Relaxed structures: CuGeO3

In CuGeO3, one O atom in 18 (3-fold site) was replaced by H, As or Br. All runs used one cell of 30 atoms, in which the atoms and the lattice relaxed.

H substituting for O (3-fold site) in CuGeO3 (Pmma), 1 in 18, spin-polarized, not the ground state, relaxed in r2SCAN+D3(BJ):
30
Lattice="0.0191 2.9442 4.802 0.0122 -5.885 4.7999 8.2769 0.0064 0.0283" pbc="T T T"
Cu 4.143 0.005 0.038
O 6.16 0.005 1.689
Ge 2.046 -1.465 2.081
Ge 6.21 -1.45 2.722
Ge 6.217 1.455 2.726
O 2.038 -2.94 3.075
O 2.1 -0.012 3.11
O 7.721 1.405 3.602
O 4.795 -1.47 3.741
O 7.64 -1.403 3.704
O 4.805 -4.412 3.759
O 7.636 -4.406 3.821
O 4.836 1.476 3.776
Cu 4.14 -2.937 4.815
Cu 8.222 -2.933 4.798
Cu 0.028 0.002 4.785
Cu 4.147 -0.001 4.818
O 0.664 1.515 5.842
O 3.481 -4.402 5.895
O 0.642 -1.51 5.883
O 3.499 -1.469 5.891
O 3.502 1.468 5.893
H 0.811 -4.394 6.013
O 6.268 -2.933 6.561
O 6.261 -0.002 6.561
Ge 2.073 -4.405 6.934
Ge 2.068 -1.471 6.887
Ge 6.249 -1.464 7.563
O 2.106 -2.919 7.926
Cu 8.258 -2.946 9.562

H substituting for O (3-fold site) in CuGeO3 (Pmma), 1 in 18, spin-polarized, not the ground state, relaxed in rVV10:
30
Lattice="0.0249 3.0071 4.8897 0.0177 -6.0095 4.8868 8.3822 0.0068 0.0383" pbc="T T T"
Cu 4.194 0.005 0.045
O 6.254 0.005 1.723
Ge 2.071 -1.495 2.117
Ge 6.292 -1.482 2.782
Ge 6.289 1.487 2.785
O 2.054 -3.002 3.133
O 2.121 -0.012 3.169
O 7.828 1.439 3.68
O 4.836 -4.506 3.817
O 4.833 -1.5 3.804
O 7.759 -1.439 3.78
O 4.861 1.509 3.834
O 7.74 -4.5 3.923
Cu 4.202 -2.999 4.909
Cu 8.334 -2.993 4.898
Cu 0.028 0.002 4.872
Cu 4.201 -0.001 4.91
O 0.666 1.55 5.941
O 3.57 -4.493 6.022
O 0.642 -1.544 5.987
O 3.581 -1.5 6.016
O 3.584 1.499 6.02
H 0.843 -4.48 6.101
O 6.369 -2.992 6.685
O 6.358 -0.003 6.687
Ge 2.102 -1.502 7.01
Ge 2.111 -4.497 7.057
Ge 6.335 -1.495 7.714
O 2.128 -2.979 8.075
Cu 8.375 -3.013 9.745

As substituting for O (3-fold site) in CuGeO3 (Pmma), 1 in 18, spin-polarized, not the ground state, relaxed in rVV10 (doubtful):
30
Lattice="-0.1538 3.046 4.9965 -0.1229 -6.0786 4.989 8.6712 -0.0302 -0.2429" pbc="T T T"
Cu 4.386 -0.001 0.02
O 6.06 -0.022 1.726
Ge 2.15 -1.527 1.99
Ge 6.294 -1.525 2.742
Ge 6.158 1.498 2.712
O 2.025 -3.054 2.979
O 2.264 -0.086 3.111
O 7.935 1.431 3.24
O 7.938 -1.431 3.41
O 4.986 -1.545 3.942
O 5.004 1.507 4.021
O 5.143 -4.547 4.063
Cu -0.006 -2.949 4.666
Cu -0.049 0 4.835
Cu 4.287 -3.033 5.014
Cu 4.218 -0.037 4.985
O 0.591 -1.598 5.903
O 0.577 1.554 5.855
O 3.47 1.485 6.006
O 3.54 -4.543 6.075
O 3.52 -1.532 6.065
As -0.157 -4.569 6.337
O 6.033 -3.008 6.786
O 6.134 -0.02 6.763
Ge 2.015 -1.549 7.007
Ge 2.131 -4.568 7.158
Ge 6.22 -1.506 7.79
O 2.111 -2.986 8.154
O 7.926 -1.554 8.482
Cu -0.147 -3.136 9.666

Br substituting for O (3-fold site) in CuGeO3 (Pmma), 1 in 18, spin-polarized, not the ground state, relaxed in r2SCAN+D3(BJ):
30
Lattice="-0.1398 2.9549 4.9317 -0.1436 -5.8812 4.9144 8.7048 0.0037 -0.2376" pbc="T T T"
Cu 4.4 0.045 -0.038
O 6.123 -0.003 1.684
Ge 2.198 -1.452 1.874
Ge 2.991 1.494 2.492
Ge 6.349 -1.461 2.69
Ge 6.202 1.459 2.669
O 2.137 -2.939 2.855
O 2.347 -0.075 3.007
O 7.932 -1.388 3.409
O 4.555 1.474 3.475
O 5.154 -4.393 3.943
O 5.081 -1.453 3.884
O 7.266 1.404 4.021
Cu -0.033 -2.916 4.639
Cu 8.522 0.002 4.621
Cu 4.298 -2.916 4.86
Cu 4.264 -0.03 4.918
O 0.761 -1.481 5.688
O 0.682 1.488 5.733
O 3.322 -4.341 5.752
O 3.528 1.487 5.85
O 3.604 -1.505 5.985
Br 0.09 -4.367 6.506
O 6.121 0.016 6.642
O 6.039 -2.92 6.668
Ge 2.077 -1.487 6.831
Ge 6.243 -1.446 7.644
O 2.178 -2.85 7.997
O 7.87 -1.479 8.293
Cu 8.376 -2.966 9.434

Br substituting for O (3-fold site) in CuGeO3 (Pmma), 1 in 18, spin-polarized, not the ground state, relaxed in rVV10:
30
Lattice="-0.0876 3.0191 5.0377 -0.093 -6.0066 5.0185 8.7344 0.0051 -0.1505" pbc="T T T"
Cu 4.418 0.038 0.021
O 6.199 -0.003 1.776
Ge 2.185 -1.476 1.962
Ge 3.011 1.525 2.601
Ge 6.422 -1.491 2.81
Ge 6.281 1.498 2.773
O 2.101 -3.001 2.96
O 2.32 -0.068 3.129
O 8.042 -1.408 3.546
O 4.602 1.511 3.619
O 5.115 -1.48 4.016
O 5.209 -4.489 4.081
O 7.381 1.458 4.145
Cu 0.045 -2.965 4.691
Cu 8.602 0.002 4.815
Cu 4.371 -2.975 5.025
Cu 4.321 -0.03 5.093
O 0.779 -1.522 5.834
O 3.408 -4.438 5.93
O 0.709 1.527 5.876
O 3.619 1.521 6.055
O 3.689 -1.54 6.194
Br 0.185 -4.465 6.555
O 6.264 0.021 6.838
O 6.168 -2.975 6.852
Ge 2.108 -1.524 7.022
Ge 6.372 -1.475 7.861
O 2.19 -2.923 8.221
O 8.037 -1.519 8.536
Cu 8.529 -3.04 9.693
